Relaxed structures: CoAl6Ge2

One point defect at a time was put into CoAl6Ge2: Al vacancy (10-fold site); Ge vacancy; Al-on-Ge antisite. The perfect cell has 27 atoms. Its lattice was held, and the atoms relaxed.

CoAl6Ge2 (P31m), relaxed in r2SCAN:
{"group": "P31m", "cell": {"a": 6.612, "c": 3.744}, "sites": [["Al", "3c", 0, 0.239, 0.4998], ["Al", "3c", 0, 0.6343, 0], ["Co", "1a", 0, 0, 0.9998], ["Ge", "2b", "1/3", "2/3", 0.5004]]}

CoAl6Ge2 (P31m), relaxed in PBEsol:
{"group": "P31m", "cell": {"a": 6.619, "c": 3.723}, "sites": [["Al", "3c", 0, 0.3693, 0], ["Al", "3c", 0, 0.7598, 0.5001], ["Co", "1a", 0, 0, 0.0002], ["Ge", "2b", "1/3", "2/3", 0.4998]]}

CoAl6Ge2 (P31m), relaxed in r2SCAN+SOC:
{"group": "P31m", "cell": {"a": 6.612, "c": 3.744}, "sites": [["Al", "3c", 0, 0.2391, 0.4997], ["Al", "3c", 0, 0.6343, 0], ["Co", "1a", 0, 0, 0.9997], ["Ge", "2b", "1/3", "2/3", 0.5005]]}

A neutral Al vacancy (10-fold site) in CoAl6Ge2 (P31m), 27-atom cell, relaxed in r2SCAN:
26
Lattice="6.6123 0 3.744 -3.3062 5.7265 3.744 -3.3062 -5.7265 3.744" pbc="T T T"
Al -0.793 -1.269 1.89
Al 1.496 0.052 1.89
Al -2.13 0.538 3.615
Al 0.599 2.114 3.615
Al 1.241 -2.15 3.734
Co -3.239 5.61 3.67
Co 0.066 -0.115 3.847
Al -2.054 3.558 3.752
Al -2.606 -3.623 3.866
Al 4.44 0.445 3.866
Ge 0.032 -3.903 5.569
Ge 3.364 -1.979 5.569
Ge -3.321 -1.937 5.61
Al -0.793 -1.46 5.59
Al 1.661 -0.043 5.59
Ge 3.338 1.908 5.61
Al -0.762 1.32 5.748
Ge -3.288 1.91 5.676
Ge -0.01 3.802 5.676
Al 1.258 -2.179 7.493
Al -2.414 -0.076 7.467
Co 0.053 -0.091 7.472
Al 1.273 2.052 7.467
Al -0.757 1.311 9.227
Al -0.802 -1.423 9.381
Al 1.633 -0.017 9.381

A neutral Al vacancy (10-fold site) in CoAl6Ge2 (P31m), 27-atom cell, relaxed in PBEsol:
26
Lattice="6.6186 0 3.7234 -3.3093 5.7319 3.7234 -3.3093 -5.7319 3.7234" pbc="T T T"
Al -0.801 -1.231 1.864
Al 1.467 0.078 1.864
Al 1.207 -2.09 3.731
Al -2.375 0.148 3.713
Al 1.059 2.13 3.713
Al -2.062 3.572 3.725
Al -2.285 -3.64 3.763
Co 0.019 -0.033 3.814
Al 4.294 0.159 3.763
Ge -0.001 -3.849 5.546
Ge 3.333 -1.924 5.546
Ge -3.342 -2.043 5.575
Al -0.817 -1.402 5.588
Al 1.623 0.006 5.588
Al -0.805 1.395 5.635
Ge 3.44 1.873 5.575
Ge -3.35 1.972 5.666
Ge -0.033 3.887 5.666
Al 1.247 -2.16 7.44
Al -2.453 -0.059 7.418
Co 0.019 -0.032 7.436
Al 1.278 2.095 7.418
Al -0.775 1.342 9.244
Al -0.796 -1.448 9.288
Al 1.652 -0.035 9.288
Co 0.049 -0.084 11.071

A neutral Al vacancy (10-fold site) in CoAl6Ge2 (P31m), 27-atom cell, relaxed in r2SCAN+SOC:
26
Lattice="6.6123 0 3.744 -3.3062 5.7264 3.744 -3.3062 -5.7264 3.744" pbc="T T T"
Al -0.793 -1.27 1.89
Al 1.496 0.052 1.89
Al -2.129 0.54 3.615
Al 0.597 2.114 3.615
Al 1.242 -2.151 3.733
Co -3.239 5.609 3.67
Co 0.067 -0.115 3.846
Al -2.054 3.557 3.753
Al -2.61 -3.622 3.867
Al 4.442 0.449 3.867
Ge 0.033 -3.903 5.569
Ge 3.364 -1.98 5.569
Ge -3.321 -1.936 5.611
Al -0.792 -1.461 5.59
Al 1.661 -0.044 5.59
Ge 3.337 1.908 5.611
Al -0.762 1.319 5.749
Ge -3.287 1.909 5.676
Ge -0.01 3.801 5.676
Al 1.258 -2.18 7.494
Al -2.414 -0.076 7.467
Co 0.053 -0.092 7.472
Al 1.273 2.052 7.467
Al -0.757 1.311 9.226
Al -0.803 -1.423 9.381
Al 1.634 -0.016 9.381

A neutral Ge vacancy in CoAl6Ge2 (P31m), 27-atom cell, relaxed in r2SCAN:
{"group": "R3", "cell": {"a": 11.453, "c": 11.232}, "sites": [["Al", "9b", 0.0853, 0.8762, 0.9992], ["Al", "9b", 0.0861, 0.8901, 0.3325], ["Al", "9b", 0.094, 0.8726, 0.667], ["Al", "9b", 0.1522, 0.4127, 0.4958], ["Al", "9b", 0.1586, 0.4084, 0.171], ["Al", "9b", 0.1752, 0.4276, 0.8336], ["Co", "9b", 0.0003, 0.3381, 0.6666], ["Ge", "3a", 0, 0, 0.5072], ["Ge", "3a", 0, 0, 0.8352], ["Ge", "9b", 0.0001, 0.6615, 0.1646]]}

A neutral Ge vacancy in CoAl6Ge2 (P31m), 27-atom cell, relaxed in PBEsol:
{"group": "R3", "cell": {"a": 11.464, "c": 11.17}, "sites": [["Al", "9b", 0.0832, 0.8765, 0.9996], ["Al", "9b", 0.084, 0.8862, 0.3325], ["Al", "9b", 0.092, 0.8726, 0.6673], ["Al", "9b", 0.1527, 0.4129, 0.4959], ["Al", "9b", 0.1595, 0.4093, 0.1706], ["Al", "9b", 0.1761, 0.4295, 0.8335], ["Co", "9b", 0, 0.3381, 0.6664], ["Ge", "3a", 0, 0, 0.5068], ["Ge", "3a", 0, 0, 0.8324], ["Ge", "9b", 0.0049, 0.6712, 0.4988]]}

A neutral Ge vacancy in CoAl6Ge2 (P31m), 27-atom cell, relaxed in r2SCAN+SOC:
{"group": "R3", "cell": {"a": 11.453, "c": 11.232}, "sites": [["Al", "9b", 0.0854, 0.8761, 0.9991], ["Al", "9b", 0.0862, 0.8903, 0.3326], ["Al", "9b", 0.094, 0.8725, 0.667], ["Al", "9b", 0.1521, 0.4128, 0.4957], ["Al", "9b", 0.1586, 0.4084, 0.1711], ["Al", "9b", 0.1753, 0.4278, 0.8336], ["Co", "9b", 0.0002, 0.3382, 0.6666], ["Ge", "3a", 0, 0, 0.5075], ["Ge", "3a", 0, 0, 0.8352], ["Ge", "9b", 0.0001, 0.6614, 0.1645]]}

A neutral Al-on-Ge antisite in CoAl6Ge2 (P31m), 27-atom cell, relaxed in r2SCAN:
{"group": "R3", "cell": {"a": 11.453, "c": 11.232}, "sites": [["Al", "3a", 0, 0, 0.1687], ["Al", "9b", 0.0897, 0.8758, 0.6661], ["Al", "9b", 0.0899, 0.8838, 0.0028], ["Al", "9b", 0.0902, 0.8801, 0.3312], ["Al", "9b", 0.1588, 0.4128, 0.4984], ["Al", "9b", 0.1596, 0.4129, 0.1664], ["Al", "9b", 0.1611, 0.4111, 0.8353], ["Co", "9b", 0.0004, 0.3345, 0.3332], ["Ge", "3a", 0, 0, 0.4994], ["Ge", "3a", 0, 0, 0.8331], ["Ge", "9b", 0.0006, 0.6646, 0.1663]]}

A neutral Al-on-Ge antisite in CoAl6Ge2 (P31m), 27-atom cell, relaxed in PBEsol:
{"group": "R3", "cell": {"a": 11.464, "c": 11.17}, "sites": [["Al", "3a", 0, 0, 0.1677], ["Al", "9b", 0.0878, 0.876, 0.6665], ["Al", "9b", 0.088, 0.8802, 0.0022], ["Al", "9b", 0.0883, 0.8782, 0.3313], ["Al", "9b", 0.1591, 0.413, 0.499], ["Al", "9b", 0.16, 0.4134, 0.1664], ["Al", "9b", 0.1612, 0.4119, 0.8345], ["Co", "9b", 0.0004, 0.3329, 0.6665], ["Ge", "3a", 0, 0, 0.4988], ["Ge", "3a", 0, 0, 0.8342], ["Ge", "9b", 0.0004, 0.6644, 0.1666]]}

A neutral Al-on-Ge antisite in CoAl6Ge2 (P31m), 27-atom cell, relaxed in r2SCAN+SOC:
{"group": "R3", "cell": {"a": 11.453, "c": 11.232}, "sites": [["Al", "3a", 0, 0, 0.1687], ["Al", "9b", 0.0897, 0.8756, 0.6661], ["Al", "9b", 0.0898, 0.8837, 0.0028], ["Al", "9b", 0.0901, 0.8802, 0.3312], ["Al", "9b", 0.1589, 0.4129, 0.4983], ["Al", "9b", 0.1595, 0.4129, 0.1664], ["Al", "9b", 0.1612, 0.4111, 0.8353], ["Co", "9b", 0.0003, 0.3345, 0.3332], ["Ge", "3a", 0, 0, 0.4998], ["Ge", "3a", 0, 0, 0.8329], ["Ge", "9b", 0.0008, 0.6645, 0.1662]]}
